Relaxed structures: MgScZr2C

In MgScZr2C, one C atom in 6 was replaced by N, O or Si. All runs used one cell of 30 atoms, in which the atoms and the lattice relaxed.

N substituting for C in MgScZr2C (P4/mmm), 1 in 6, relaxed in r2SCAN:
{"group": "C2/m", "cell": {"a": 12.94, "b": 9.187, "c": 10.205, "beta": 108.03}, "sites": [["C", "2d", 0, 0.5, 0.5], ["C", "4i", 0.1659, 0, 0.1683], ["C", "4i", 0.168, 0.5, 0.1676], ["Mg", "4f", 0.25, 0.25, 0.5], ["Mg", "8j", 0.0835, 0.2501, 0.833], ["N", "2c", 0, 0, 0.5], ["Sc", "4i", 0.0823, 0, 0.3352], ["Sc", "4i", 0.0834, 0.5, 0.3335], ["Sc", "4i", 0.2496, 0, 0.0003], ["Zr", "2a", 0, 0, 0], ["Zr", "2b", 0, 0.5, 0], ["Zr", "4h", 0, 0.2498, 0.5], ["Zr", "4i", 0.1661, 0, 0.666], ["Zr", "4i", 0.1668, 0.5, 0.6661], ["Zr", "8j", 0.1663, 0.25, 0.1667]]}

N substituting for C in MgScZr2C (P4/mmm), 1 in 6, relaxed in PBEsol:
{"group": "C2/m", "cell": {"a": 12.82, "b": 9.106, "c": 10.106, "beta": 107.98}, "sites": [["C", "2d", 0, 0.5, 0.5], ["C", "4i", 0.1659, 0, 0.1683], ["C", "4i", 0.168, 0.5, 0.1676], ["Mg", "4f", 0.25, 0.25, 0.5], ["Mg", "8j", 0.0835, 0.2501, 0.833], ["N", "2c", 0, 0, 0.5], ["Sc", "4i", 0.0824, 0, 0.3353], ["Sc", "4i", 0.0835, 0.5, 0.3335], ["Sc", "4i", 0.2496, 0, 0.0003], ["Zr", "2a", 0, 0, 0], ["Zr", "2b", 0, 0.5, 0], ["Zr", "4h", 0, 0.2494, 0.5], ["Zr", "4i", 0.1659, 0, 0.6656], ["Zr", "4i", 0.1668, 0.5, 0.666], ["Zr", "8j", 0.1662, 0.25, 0.1666]]}

N substituting for C in MgScZr2C (P4/mmm), 1 in 6, relaxed in HSE06:
{"group": "C2/m", "cell": {"a": 12.902, "b": 9.156, "c": 10.178, "beta": 108.08}, "sites": [["C", "2d", 0, 0.5, 0.5], ["C", "4i", 0.1659, 0, 0.1682], ["C", "4i", 0.1679, 0.5, 0.1676], ["Mg", "4f", 0.25, 0.25, 0.5], ["Mg", "8j", 0.0834, 0.2501, 0.8331], ["N", "2c", 0, 0, 0.5], ["Sc", "4i", 0.0824, 0, 0.335], ["Sc", "4i", 0.0834, 0.5, 0.3334], ["Sc", "4i", 0.2496, 0, 0.0003], ["Zr", "2a", 0, 0, 0], ["Zr", "2b", 0, 0.5, 0], ["Zr", "4h", 0, 0.2498, 0.5], ["Zr", "4i", 0.1661, 0, 0.666], ["Zr", "4i", 0.1668, 0.5, 0.6661], ["Zr", "8j", 0.1664, 0.25, 0.1666]]}

O substituting for C in MgScZr2C (P4/mmm), 1 in 6, relaxed in r2SCAN:
{"group": "C2/m", "cell": {"a": 12.925, "b": 9.182, "c": 10.187, "beta": 107.96}, "sites": [["C", "2d", 0, 0.5, 0.5], ["C", "4i", 0.1654, 0, 0.169], ["C", "4i", 0.1683, 0.5, 0.1676], ["Mg", "4f", 0.25, 0.25, 0.5], ["Mg", "8j", 0.0836, 0.2501, 0.8328], ["O", "2c", 0, 0, 0.5], ["Sc", "4i", 0.0824, 0, 0.3348], ["Sc", "4i", 0.0832, 0.5, 0.3331], ["Sc", "4i", 0.2495, 0, 0.0006], ["Zr", "2a", 0, 0, 0], ["Zr", "2b", 0, 0.5, 0], ["Zr", "4h", 0, 0.2537, 0.5], ["Zr", "4i", 0.1672, 0.5, 0.6658], ["Zr", "4i", 0.1686, 0, 0.6684], ["Zr", "8j", 0.166, 0.25, 0.1665]]}

O substituting for C in MgScZr2C (P4/mmm), 1 in 6, relaxed in PBEsol:
{"group": "C2/m", "cell": {"a": 12.806, "b": 9.101, "c": 10.09, "beta": 107.92}, "sites": [["C", "2d", 0, 0.5, 0.5], ["C", "4i", 0.1655, 0, 0.169], ["C", "4i", 0.1682, 0.5, 0.1676], ["Mg", "4f", 0.25, 0.25, 0.5], ["Mg", "8j", 0.0837, 0.2501, 0.8328], ["O", "2c", 0, 0, 0.5], ["Sc", "4i", 0.0824, 0, 0.335], ["Sc", "4i", 0.0833, 0.5, 0.3332], ["Sc", "4i", 0.2495, 0, 0.0006], ["Zr", "2a", 0, 0, 0], ["Zr", "2b", 0, 0.5, 0], ["Zr", "4h", 0, 0.2529, 0.5], ["Zr", "4i", 0.1672, 0.5, 0.6657], ["Zr", "4i", 0.1681, 0, 0.6678], ["Zr", "8j", 0.1659, 0.25, 0.1665]]}

O substituting for C in MgScZr2C (P4/mmm), 1 in 6, relaxed in HSE06:
{"group": "C2/m", "cell": {"a": 12.889, "b": 9.153, "c": 10.162, "beta": 108.02}, "sites": [["C", "2d", 0, 0.5, 0.5], ["C", "4i", 0.1654, 0, 0.1688], ["C", "4i", 0.1681, 0.5, 0.1675], ["Mg", "4f", 0.25, 0.25, 0.5], ["Mg", "8j", 0.0836, 0.2501, 0.8328], ["O", "2c", 0, 0, 0.5], ["Sc", "4i", 0.0826, 0, 0.3344], ["Sc", "4i", 0.0831, 0.5, 0.3331], ["Sc", "4i", 0.2495, 0, 0.0005], ["Zr", "2a", 0, 0, 0], ["Zr", "2b", 0, 0.5, 0], ["Zr", "4h", 0, 0.254, 0.5], ["Zr", "4i", 0.167, 0.5, 0.6655], ["Zr", "4i", 0.1687, 0, 0.6687], ["Zr", "8j", 0.1661, 0.2501, 0.1664]]}

Si substituting for C in MgScZr2C (P4/mmm), 1 in 6, relaxed in r2SCAN:
{"group": "C2/m", "cell": {"a": 13.175, "b": 9.363, "c": 10.391, "beta": 108.02}, "sites": [["C", "2d", 0, 0.5, 0.5], ["C", "4i", 0.1608, 0.5, 0.1623], ["C", "4i", 0.1695, 0, 0.1601], ["Mg", "4f", 0.25, 0.25, 0.5], ["Mg", "8j", 0.0829, 0.2472, 0.8312], ["Sc", "4i", 0.0813, 0.5, 0.3307], ["Sc", "4i", 0.0904, 0, 0.3202], ["Sc", "4i", 0.247, 0.5, 0.9996], ["Si", "2c", 0, 0, 0.5], ["Zr", "2a", 0, 0, 0], ["Zr", "2b", 0, 0.5, 0], ["Zr", "4h", 0, 0.2672, 0.5], ["Zr", "4i", 0.1667, 0.5, 0.67], ["Zr", "4i", 0.1804, 0, 0.6799], ["Zr", "8j", 0.1656, 0.2495, 0.1624]]}

Si substituting for C in MgScZr2C (P4/mmm), 1 in 6, relaxed in PBEsol:
{"group": "C2/m", "cell": {"a": 13.053, "b": 9.281, "c": 10.288, "beta": 107.96}, "sites": [["C", "2d", 0, 0.5, 0.5], ["C", "4i", 0.1605, 0.5, 0.1621], ["C", "4i", 0.1696, 0, 0.1596], ["Mg", "4f", 0.25, 0.25, 0.5], ["Mg", "8j", 0.0828, 0.2469, 0.831], ["Sc", "4i", 0.0813, 0.5, 0.3307], ["Sc", "4i", 0.0906, 0, 0.32], ["Sc", "4i", 0.2468, 0.5, 0.9997], ["Si", "2c", 0, 0, 0.5], ["Zr", "2a", 0, 0, 0], ["Zr", "2b", 0, 0.5, 0], ["Zr", "4h", 0, 0.2675, 0.5], ["Zr", "4i", 0.1668, 0.5, 0.6701], ["Zr", "4i", 0.1808, 0, 0.6803], ["Zr", "8j", 0.1657, 0.2494, 0.1625]]}

Si substituting for C in MgScZr2C (P4/mmm), 1 in 6, relaxed in HSE06:
{"group": "C2/m", "cell": {"a": 13.139, "b": 9.333, "c": 10.367, "beta": 108.07}, "sites": [["C", "2d", 0, 0.5, 0.5], ["C", "4i", 0.1608, 0.5, 0.1624], ["C", "4i", 0.1695, 0, 0.1602], ["Mg", "4f", 0.25, 0.25, 0.5], ["Mg", "8j", 0.0829, 0.2473, 0.8311], ["Sc", "4i", 0.0812, 0.5, 0.3308], ["Sc", "4i", 0.0905, 0, 0.3203], ["Sc", "4i", 0.247, 0.5, 0.9996], ["Si", "2c", 0, 0, 0.5], ["Zr", "2a", 0, 0, 0], ["Zr", "2b", 0, 0.5, 0], ["Zr", "4h", 0, 0.2671, 0.5], ["Zr", "4i", 0.1664, 0.5, 0.6699], ["Zr", "4i", 0.1804, 0, 0.6798], ["Zr", "8j", 0.1655, 0.2496, 0.1624]]}
